Relaxed structures: InSe

In InSe, every Se atom was replaced by S or Te. Each began in the structure of InSe, and the atoms and the lattice relaxed within its symmetry.

InSe (R3m), relaxed in PBE+D4 (CP2K):
{"group": "R3m", "cell": {"a": 4.047, "c": 24.928}, "sites": [["In", "3a", 0, 0, 0], ["In", "3a", 0, 0, 0.1122], ["Se", "3a", 0, 0, 0.6148], ["Se", "3a", 0, 0, 0.8306]]}

InS (R3m), relaxed in PBE+D4 (CP2K):
{"group": "R3m", "cell": {"a": 3.892, "c": 23.85}, "sites": [["In", "3a", 0, 0, 0.1148], ["In", "3a", 0, 0, 0.9974], ["S", "3a", 0, 0, 0.6143], ["S", "3a", 0, 0, 0.8312]]}

InTe (R3m), relaxed in PBE+D4 (CP2K):
{"group": "R3m", "cell": {"a": 4.328, "c": 26.298}, "sites": [["In", "3a", 0, 0, 0.0031], ["In", "3a", 0, 0, 0.1091], ["Te", "3a", 0, 0, 0.6164], ["Te", "3a", 0, 0, 0.8291]]}

InS (R3m), held on the lattice of InSe, relaxed in PBE+D4 (CP2K):
{"group": "R3m", "cell": {"a": 4.047, "c": 24.929}, "sites": [["In", "3a", 0, 0, 0.113], ["In", "3a", 0, 0, 0.9991], ["S", "3a", 0, 0, 0.621], ["S", "3a", 0, 0, 0.8245]]}
